Relaxed structures: In2GaAs3

Films of In2GaAs3 with (100) faces were cut to different thicknesses. Each has the bulk's composition, and bare surfaces. Indices refer to the conventional cell of the ordered crystal (P21). On the hexagonal axes of the simpler crystal in which Ga and In aren't told apart, (100) is of the type {21-30}. The in-plane lattice was held at the bulk's, and all atoms relaxed.

In2GaAs3 (Cmc21), relaxed in HSE06:
{"group": "Cmc2_1", "cell": {"a": 4.205, "b": 21.921, "c": 6.915}, "sites": [["As", "4a", 0, 0.1047, 0.8854], ["As", "4a", 0, 0.2207, 0.381], ["As", "4a", 0, 0.4498, 0.8589], ["Ga", "4a", 0, 0.4468, 0.4978], ["In", "4a", 0, 0.1067, 0.5015], ["In", "4a", 0, 0.2196, 0.0019]]}

In2GaAs3 (Cmc21), relaxed in r2SCAN+D3(BJ):
{"group": "Cmc2_1", "cell": {"a": 4.177, "b": 21.799, "c": 6.881}, "sites": [["As", "4a", 0, 0.1044, 0.8858], ["As", "4a", 0, 0.2205, 0.3813], ["As", "4a", 0, 0.4501, 0.8576], ["Ga", "4a", 0, 0.4468, 0.4977], ["In", "4a", 0, 0.1064, 0.5019], ["In", "4a", 0, 0.2194, 0.0021]]}

The (100) surface of In2GaAs3 (Cmc21), 4.1 Å film, relaxed in HSE06:
12
Lattice="6.9142 0 0 0 11.1583 0 0 0 16.2558" pbc="T T F"
As 6.024 8.842 6.446
As 2.535 6.423 6.632
In 3.582 8.714 7.313
As 5.727 1.531 7.515
In 0.207 6.845 7.709
Ga 0.084 10.648 7.696
In 3.664 5.106 8.547
Ga 3.541 1.303 8.56
As 2.27 10.419 8.741
In 0.125 3.236 8.943
As 5.992 5.527 9.624
As 2.567 3.108 9.81

The (100) surface of In2GaAs3 (Cmc21), 4.1 Å film, relaxed in PBEsol:
12
Lattice="6.89 0 0 0 11.1185 0 0 0 16.2558" pbc="T T F"
As 6.001 8.799 6.475
As 2.523 6.418 6.613
In 3.563 8.69 7.357
As 5.703 1.515 7.465
In 0.216 6.811 7.74
Ga 0.089 10.604 7.714
Ga 3.534 1.304 8.541
In 3.661 5.097 8.516
As 2.258 10.393 8.791
In 0.118 3.218 8.899
As 5.968 5.49 9.642
As 2.556 3.109 9.781

The (100) surface of In2GaAs3 (Cmc21), 4.1 Å film, relaxed in r2SCAN:
12
Lattice="6.9148 0 0 0 11.1492 0 0 0 16.2558" pbc="T T F"
As 6.028 8.837 6.455
As 2.538 6.415 6.626
In 3.581 8.708 7.308
As 5.721 1.522 7.531
In 0.215 6.837 7.713
Ga 0.078 10.639 7.699
In 3.673 5.103 8.542
Ga 3.535 1.302 8.557
As 2.263 10.419 8.725
In 0.124 3.233 8.947
As 5.996 5.526 9.629
As 2.571 3.104 9.8

The (100) surface of In2GaAs3 (Cmc21), 4.1 Å film, relaxed in r2SCAN+D3(BJ):
12
Lattice="6.8815 0 0 0 11.0986 0 0 0 16.2558" pbc="T T F"
As 6.002 8.799 6.435
As 2.529 6.365 6.613
In 3.561 8.661 7.297
As 5.692 1.528 7.52
In 0.213 6.805 7.705
Ga 0.077 10.593 7.693
Ga 3.518 1.294 8.563
In 3.654 5.082 8.551
As 2.251 10.359 8.735
In 0.12 3.225 8.959
As 5.97 5.522 9.643
As 2.561 3.088 9.821

The (100) surface of In2GaAs3 (Cmc21), 8.2 Å film, relaxed in HSE06:
24
Lattice="6.9142 0 0 0 11.1583 0 0 0 20.3688" pbc="T T F"
As 6.127 9.028 6.377
As 2.653 6.215 6.66
In 3.68 8.568 7.077
In 0.258 6.882 7.377
As 5.911 1.539 7.633
As 2.363 10.468 8.333
Ga 6.705 10.459 8.304
Ga 3.68 1.342 8.47
In 3.385 5.535 9.103
As 6.034 5.554 9.317
In 6.791 3.017 9.61
As 2.562 3.07 9.775
As 6.019 9.673 10.594
In 3.333 9.726 10.759
As 2.577 7.189 11.052
In 6.842 7.208 11.266
Ga 0.223 0.242 11.899
As 5.82 2.275 12.035
Ga 3.248 2.284 12.065
As 2.454 0.045 12.736
In 3.715 5.861 12.992
In 0.223 4.175 13.292
As 6.11 6.528 13.709
As 2.67 3.715 13.991

The (100) surface of In2GaAs3 (Cmc21), 8.2 Å film, relaxed in PBEsol:
24
Lattice="6.89 0 0 0 11.1185 0 0 0 20.3688" pbc="T T F"
As 6.11 9 6.409
As 2.652 6.184 6.665
In 3.673 8.526 7.129
In 0.27 6.862 7.416
As 5.896 1.524 7.635
As 2.335 10.441 8.326
Ga 6.67 10.417 8.34
Ga 3.675 1.329 8.486
In 3.372 5.522 9.109
As 6.014 5.517 9.33
In 6.759 2.983 9.63
As 2.547 3.061 9.761
As 5.992 9.636 10.608
In 3.314 9.715 10.738
As 2.569 7.181 11.039
In 6.817 7.175 11.26
Ga 0.23 0.25 11.883
Ga 3.225 2.28 12.029
As 5.78 2.257 12.043
As 2.451 0.054 12.734
In 3.715 5.836 12.953
In 0.228 4.172 13.239
As 6.097 6.513 13.704
As 2.665 3.697 13.96

The (100) surface of In2GaAs3 (Cmc21), 8.2 Å film, relaxed in r2SCAN:
24
Lattice="6.9148 0 0 0 11.1492 0 0 0 20.3688" pbc="T T F"
As 6.129 9.019 6.393
As 2.657 6.203 6.66
In 3.679 8.558 7.083
In 0.262 6.869 7.383
As 5.903 1.533 7.644
As 2.357 10.471 8.318
Ga 6.709 10.452 8.308
Ga 3.677 1.342 8.472
In 3.389 5.525 9.104
As 6.037 5.542 9.323
In 6.791 3.005 9.623
As 2.564 3.06 9.775
As 6.021 9.672 10.594
In 3.333 9.727 10.746
As 2.58 7.19 11.046
In 6.846 7.207 11.265
Ga 0.22 0.242 11.897
Ga 3.251 2.28 12.061
As 5.814 2.261 12.051
As 2.445 0.05 12.725
In 3.719 5.864 12.986
In 0.222 4.175 13.286
As 6.115 6.529 13.709
As 2.671 3.713 13.976

The (100) surface of In2GaAs3 (Cmc21), 8.2 Å film, relaxed in r2SCAN+D3(BJ):
24
Lattice="6.8815 0 0 0 11.0986 0 0 0 20.3688" pbc="T T F"
As 6.102 8.975 6.393
As 2.648 6.151 6.66
In 3.66 8.505 7.089
In 0.261 6.827 7.389
As 5.879 1.537 7.635
As 2.344 10.421 8.319
Ga 6.676 10.408 8.304
Ga 3.661 1.337 8.469
In 3.369 5.491 9.106
As 6.007 5.516 9.334
In 6.755 2.987 9.627
As 2.55 3.039 9.785
As 5.991 9.636 10.584
In 3.315 9.687 10.742
As 2.567 7.159 11.035
In 6.81 7.183 11.263
Ga 0.22 0.239 11.9
Ga 3.235 2.266 12.065
As 5.785 2.254 12.05
As 2.438 0.039 12.734
In 3.702 5.848 12.98
In 0.219 4.169 13.28
As 6.088 6.524 13.709
As 2.661 3.7 13.975

The (100) surface of In2GaAs3 (Cmc21), 12.3 Å film, relaxed in HSE06:
36
Lattice="6.9142 0 0 0 11.1583 0 0 0 24.4818" pbc="T T F"
As 6.161 9.046 6.405
As 2.687 6.204 6.64
In 3.708 8.56 7.05
In 0.288 6.87 7.334
As 5.947 1.536 7.64
As 2.388 10.476 8.292
Ga 6.731 10.467 8.348
Ga 3.724 1.337 8.488
In 3.425 5.512 9.083
As 6.064 5.504 9.245
In 6.837 2.985 9.631
As 2.595 3.069 9.792
As 6.051 9.682 10.624
In 3.383 9.635 10.656
As 2.583 7.147 11.009
In 6.859 7.199 11.119
As 5.876 2.269 12.002
Ga 3.375 2.347 12.054
Ga 6.832 0.03 12.427
As 2.419 0.108 12.479
In 3.402 6.336 13.363
As 6.04 6.388 13.473
In 6.84 3.9 13.826
As 2.594 3.853 13.858
As 6.053 10.466 14.69
In 3.38 10.55 14.851
As 2.607 8.031 15.237
In 6.882 8.023 15.399
Ga 0.267 1.04 15.994
Ga 3.273 3.068 16.134
As 5.845 3.059 16.189
As 2.49 0.841 16.841
In 3.745 6.665 17.148
In 0.251 4.975 17.432
As 6.144 7.331 17.842
As 2.704 4.489 18.077

The (100) surface of In2GaAs3 (Cmc21), 12.3 Å film, relaxed in PBEsol:
36
Lattice="6.89 0 0 0 11.1185 0 0 0 24.4818" pbc="T T F"
As 6.145 9.02 6.447
As 2.685 6.173 6.653
In 3.701 8.517 7.112
In 0.301 6.853 7.381
As 5.931 1.52 7.652
As 2.362 10.448 8.297
Ga 6.7 10.425 8.392
Ga 3.721 1.321 8.521
In 3.414 5.493 9.092
As 6.045 5.467 9.264
In 6.813 2.956 9.649
As 2.585 3.058 9.799
In 3.366 9.611 10.65
As 6.026 9.643 10.646
As 2.574 7.126 11.005
In 6.834 7.166 11.126
Ga 3.358 2.338 12.047
As 5.845 2.254 12.009
Ga 6.803 0.03 12.435
As 2.4 0.114 12.473
In 3.389 6.321 13.356
As 6.019 6.361 13.477
As 2.581 3.843 13.836
In 6.811 3.875 13.832
As 6.03 10.429 14.683
In 3.368 10.531 14.833
As 2.6 8.02 15.217
In 6.859 7.994 15.39
Ga 0.276 1.047 15.961
Ga 3.255 3.061 16.09
As 5.807 3.039 16.185
As 2.486 0.849 16.83
In 3.746 6.634 17.101
In 0.256 4.97 17.37
As 6.13 7.314 17.829
As 2.7 4.466 18.035

The (100) surface of In2GaAs3 (Cmc21), 12.3 Å film, relaxed in r2SCAN:
36
Lattice="6.9148 0 0 0 11.1492 0 0 0 24.4818" pbc="T T F"
As 6.162 9.039 6.423
As 2.691 6.195 6.641
In 3.707 8.551 7.06
In 0.292 6.86 7.34
As 5.937 1.528 7.654
As 2.382 10.479 8.286
Ga 6.735 10.46 8.356
Ga 3.721 1.335 8.497
In 3.429 5.503 9.084
As 6.067 5.494 9.251
In 6.838 2.977 9.641
As 2.597 3.062 9.796
As 6.054 9.678 10.629
In 3.384 9.634 10.651
As 2.585 7.144 11.006
In 6.862 7.194 11.122
As 5.869 2.261 12.009
Ga 3.374 2.343 12.054
Ga 6.832 0.032 12.428
As 2.411 0.114 12.473
In 3.405 6.33 13.36
As 6.043 6.38 13.476
In 6.841 3.89 13.83
As 2.597 3.846 13.853
As 6.054 10.462 14.686
In 3.381 10.547 14.841
As 2.609 8.03 15.231
In 6.886 8.021 15.398
Ga 0.264 1.04 15.985
Ga 3.277 3.064 16.125
As 5.839 3.045 16.196
As 2.48 0.847 16.828
In 3.75 6.664 17.142
In 0.25 4.973 17.422
As 6.149 7.329 17.841
As 2.705 4.485 18.059

The (100) surface of In2GaAs3 (Cmc21), 12.3 Å film, relaxed in r2SCAN+D3(BJ):
36
Lattice="6.8815 0 0 0 11.0986 0 0 0 24.4818" pbc="T T F"
As 6.136 8.997 6.435
As 2.682 6.146 6.649
In 3.688 8.502 7.075
In 0.291 6.82 7.355
As 5.914 1.529 7.655
As 2.37 10.428 8.3
Ga 6.702 10.415 8.366
Ga 3.706 1.33 8.505
In 3.409 5.474 9.094
As 6.037 5.469 9.269
In 6.804 2.961 9.65
As 2.583 3.045 9.809
As 6.024 9.638 10.631
In 3.367 9.59 10.659
As 2.572 7.11 11.008
In 6.827 7.166 11.13
As 5.838 2.251 12.008
Ga 3.357 2.332 12.057
Ga 6.798 0.032 12.425
As 2.397 0.113 12.473
In 3.386 6.297 13.352
As 6.013 6.352 13.474
In 6.808 3.872 13.823
As 2.584 3.824 13.85
As 6.024 10.417 14.673
In 3.363 10.502 14.832
As 2.596 7.993 15.212
In 6.85 7.988 15.388
Ga 0.265 1.033 15.977
Ga 3.261 3.048 16.116
As 5.81 3.035 16.182
As 2.473 0.835 16.827
In 3.732 6.643 17.127
In 0.247 4.96 17.407
As 6.123 7.316 17.832
As 2.696 4.465 18.047
